Relaxed structures: InAl3PAs3

A uniaxial stress strained InAl3PAs3 along [010]. Positive strain is tensile. Indices refer to the conventional cell of the ordered crystal (Pmm2). On the tetragonal axes of the simpler crystal in which Al and In aren't told apart, [010] is of the type <100>. The atoms and the rest of the lattice relaxed, so that the only stress is the imposed one.

InAl3PAs3 (Pmm2), relaxed in optB88-vdW (CP2K):
{"group": "Pmm2", "cell": {"a": 4.085, "b": 4.085, "c": 11.598}, "sites": [["Al", "1a", 0, 0, 0.0067], ["Al", "1d", 0.5, 0.5, 0.2337], ["Al", "1d", 0.5, 0.5, 0.7621], ["As", "1b", 0, 0.5, 0.3535], ["As", "1b", 0, 0.5, 0.8845], ["As", "1c", 0.5, 0, 0.6418], ["In", "1a", 0, 0, 0.4975], ["P", "1c", 0.5, 0, 0.1201]]}

InAl3PAs3 (Pmm2), -1% uniaxial strain along [010], relaxed in r2SCAN (our DFT code):
{"group": "Pmm2", "cell": {"a": 4.01, "b": 4.051, "c": 11.528}, "sites": [["Al", "1a", 0, 0, 0.9935], ["Al", "1d", 0.5, 0.5, 0.2386], ["Al", "1d", 0.5, 0.5, 0.7647], ["As", "1b", 0, 0.5, 0.36], ["As", "1c", 0.5, 0, 0.1167], ["As", "1c", 0.5, 0, 0.645], ["In", "1a", 0, 0, 0.5018], ["P", "1b", 0, 0.5, 0.8798]]}

InAl3PAs3 (Pmm2), -1% uniaxial strain along [010], relaxed in PBEsol (our DFT code):
{"group": "Pmm2", "cell": {"a": 4.007, "b": 4.048, "c": 11.49}, "sites": [["Al", "1a", 0, 0, 0.9931], ["Al", "1d", 0.5, 0.5, 0.2387], ["Al", "1d", 0.5, 0.5, 0.7647], ["As", "1b", 0, 0.5, 0.3605], ["As", "1c", 0.5, 0, 0.1166], ["As", "1c", 0.5, 0, 0.6448], ["In", "1a", 0, 0, 0.5019], ["P", "1b", 0, 0.5, 0.8797]]}

InAl3PAs3 (Pmm2), -1% uniaxial strain along [010], relaxed in r2SCAN+D3(BJ)-ATM (our DFT code):
{"group": "Pmm2", "cell": {"a": 3.996, "b": 4.036, "c": 11.486}, "sites": [["Al", "1a", 0, 0, 0.9935], ["Al", "1d", 0.5, 0.5, 0.2385], ["Al", "1d", 0.5, 0.5, 0.7648], ["As", "1b", 0, 0.5, 0.3599], ["As", "1c", 0.5, 0, 0.1166], ["As", "1c", 0.5, 0, 0.6451], ["In", "1a", 0, 0, 0.5018], ["P", "1b", 0, 0.5, 0.8799]]}

InAl3PAs3 (Pmm2), -1% uniaxial strain along [010], relaxed in optB88-vdW (CP2K):
{"group": "Pmm2", "cell": {"a": 4.044, "b": 4.086, "c": 11.652}, "sites": [["Al", "1a", 0, 0, 0.9931], ["Al", "1d", 0.5, 0.5, 0.2376], ["Al", "1d", 0.5, 0.5, 0.7659], ["As", "1b", 0, 0.5, 0.3586], ["As", "1c", 0.5, 0, 0.1159], ["As", "1c", 0.5, 0, 0.6467], ["In", "1a", 0, 0, 0.502], ["P", "1b", 0, 0.5, 0.8802]]}

InAl3PAs3 (Pmm2), -2% uniaxial strain along [010], relaxed in r2SCAN (our DFT code):
{"group": "Pmm2", "cell": {"a": 3.969, "b": 4.052, "c": 11.583}, "sites": [["Al", "1a", 0, 0, 0.9932], ["Al", "1d", 0.5, 0.5, 0.2382], ["Al", "1d", 0.5, 0.5, 0.7642], ["As", "1b", 0, 0.5, 0.3604], ["As", "1c", 0.5, 0, 0.1171], ["As", "1c", 0.5, 0, 0.6453], ["In", "1a", 0, 0, 0.5013], ["P", "1b", 0, 0.5, 0.8802]]}

InAl3PAs3 (Pmm2), -2% uniaxial strain along [010], relaxed in PBEsol (our DFT code):
{"group": "Pmm2", "cell": {"a": 3.966, "b": 4.049, "c": 11.547}, "sites": [["Al", "1a", 0, 0, 0.9928], ["Al", "1d", 0.5, 0.5, 0.2383], ["Al", "1d", 0.5, 0.5, 0.7642], ["As", "1b", 0, 0.5, 0.361], ["As", "1c", 0.5, 0, 0.1171], ["As", "1c", 0.5, 0, 0.6451], ["In", "1a", 0, 0, 0.5014], ["P", "1b", 0, 0.5, 0.8801]]}

InAl3PAs3 (Pmm2), -2% uniaxial strain along [010], relaxed in r2SCAN+D3(BJ)-ATM (our DFT code):
{"group": "Pmm2", "cell": {"a": 3.955, "b": 4.037, "c": 11.542}, "sites": [["Al", "1a", 0, 0, 0.9931], ["Al", "1d", 0.5, 0.5, 0.2381], ["Al", "1d", 0.5, 0.5, 0.7643], ["As", "1b", 0, 0.5, 0.3604], ["As", "1c", 0.5, 0, 0.1171], ["As", "1c", 0.5, 0, 0.6455], ["In", "1a", 0, 0, 0.5013], ["P", "1b", 0, 0.5, 0.8803]]}

InAl3PAs3 (Pmm2), -2% uniaxial strain along [010], relaxed in optB88-vdW (CP2K):
{"group": "Pmm2", "cell": {"a": 4.004, "b": 4.087, "c": 11.706}, "sites": [["Al", "1a", 0, 0, 0.9928], ["Al", "1d", 0.5, 0.5, 0.2373], ["Al", "1d", 0.5, 0.5, 0.7655], ["As", "1b", 0, 0.5, 0.359], ["As", "1c", 0.5, 0, 0.1163], ["As", "1c", 0.5, 0, 0.647], ["In", "1a", 0, 0, 0.5015], ["P", "1b", 0, 0.5, 0.8805]]}

InAl3PAs3 (Pmm2), -3% uniaxial strain along [010], relaxed in r2SCAN (our DFT code):
{"group": "Pmm2", "cell": {"a": 3.929, "b": 4.053, "c": 11.637}, "sites": [["Al", "1a", 0, 0, 0.9929], ["Al", "1d", 0.5, 0.5, 0.2379], ["Al", "1d", 0.5, 0.5, 0.7638], ["As", "1b", 0, 0.5, 0.3609], ["As", "1c", 0.5, 0, 0.1176], ["As", "1c", 0.5, 0, 0.6456], ["In", "1a", 0, 0, 0.5008], ["P", "1b", 0, 0.5, 0.8805]]}

InAl3PAs3 (Pmm2), -3% uniaxial strain along [010], relaxed in PBEsol (our DFT code):
{"group": "Pmm2", "cell": {"a": 3.926, "b": 4.051, "c": 11.604}, "sites": [["Al", "1a", 0, 0, 0.9925], ["Al", "1d", 0.5, 0.5, 0.238], ["Al", "1d", 0.5, 0.5, 0.7638], ["As", "1b", 0, 0.5, 0.3615], ["As", "1c", 0.5, 0, 0.1176], ["As", "1c", 0.5, 0, 0.6454], ["In", "1a", 0, 0, 0.5009], ["P", "1b", 0, 0.5, 0.8805]]}

InAl3PAs3 (Pmm2), -3% uniaxial strain along [010], relaxed in r2SCAN+D3(BJ)-ATM (our DFT code):
{"group": "Pmm2", "cell": {"a": 3.915, "b": 4.038, "c": 11.597}, "sites": [["Al", "1a", 0, 0, 0.9928], ["Al", "1d", 0.5, 0.5, 0.2378], ["Al", "1d", 0.5, 0.5, 0.7638], ["As", "1b", 0, 0.5, 0.3608], ["As", "1c", 0.5, 0, 0.1175], ["As", "1c", 0.5, 0, 0.6458], ["In", "1a", 0, 0, 0.5008], ["P", "1b", 0, 0.5, 0.8806]]}

InAl3PAs3 (Pmm2), -3% uniaxial strain along [010], relaxed in optB88-vdW (CP2K):
{"group": "Pmm2", "cell": {"a": 3.963, "b": 4.088, "c": 11.759}, "sites": [["Al", "1a", 0, 0, 0.9925], ["Al", "1d", 0.5, 0.5, 0.237], ["Al", "1d", 0.5, 0.5, 0.7651], ["As", "1b", 0, 0.5, 0.3594], ["As", "1c", 0.5, 0, 0.1167], ["As", "1c", 0.5, 0, 0.6474], ["In", "1a", 0, 0, 0.501], ["P", "1b", 0, 0.5, 0.8809]]}

InAl3PAs3 (Pmm2), -3% uniaxial strain along [010], other dimensions held, relaxed in r2SCAN (our DFT code):
{"group": "Pmm2", "cell": {"a": 3.929, "b": 4.05, "c": 11.471}, "sites": [["Al", "1a", 0, 0, 0.9927], ["Al", "1d", 0.5, 0.5, 0.2377], ["Al", "1d", 0.5, 0.5, 0.764], ["As", "1b", 0, 0.5, 0.3607], ["As", "1c", 0.5, 0, 0.1175], ["As", "1c", 0.5, 0, 0.646], ["In", "1a", 0, 0, 0.5008], ["P", "1b", 0, 0.5, 0.8806]]}

InAl3PAs3 (Pmm2), -3% uniaxial strain along [010], other dimensions held, relaxed in PBEsol (our DFT code):
{"group": "Pmm2", "cell": {"a": 3.926, "b": 4.047, "c": 11.43}, "sites": [["Al", "1a", 0, 0, 0.9923], ["Al", "1d", 0.5, 0.5, 0.2378], ["Al", "1d", 0.5, 0.5, 0.764], ["As", "1b", 0, 0.5, 0.3613], ["As", "1c", 0.5, 0, 0.1174], ["As", "1c", 0.5, 0, 0.6458], ["In", "1a", 0, 0, 0.5009], ["P", "1b", 0, 0.5, 0.8806]]}

InAl3PAs3 (Pmm2), -3% uniaxial strain along [010], other dimensions held, relaxed in r2SCAN+D3(BJ)-ATM (our DFT code):
{"group": "Pmm2", "cell": {"a": 3.915, "b": 4.036, "c": 11.429}, "sites": [["Al", "1a", 0, 0, 0.9927], ["Al", "1d", 0.5, 0.5, 0.2376], ["Al", "1d", 0.5, 0.5, 0.764], ["As", "1b", 0, 0.5, 0.3607], ["As", "1c", 0.5, 0, 0.1174], ["As", "1c", 0.5, 0, 0.6461], ["In", "1a", 0, 0, 0.5008], ["P", "1b", 0, 0.5, 0.8807]]}

InAl3PAs3 (Pmm2), -3% uniaxial strain along [010], other dimensions held, relaxed in optB88-vdW (CP2K):
{"group": "Pmm2", "cell": {"a": 3.963, "b": 4.085, "c": 11.598}, "sites": [["Al", "1a", 0, 0, 0.9923], ["Al", "1d", 0.5, 0.5, 0.2368], ["Al", "1d", 0.5, 0.5, 0.7653], ["As", "1b", 0, 0.5, 0.3593], ["As", "1c", 0.5, 0, 0.1166], ["As", "1c", 0.5, 0, 0.6476], ["In", "1a", 0, 0, 0.501], ["P", "1b", 0, 0.5, 0.8809]]}
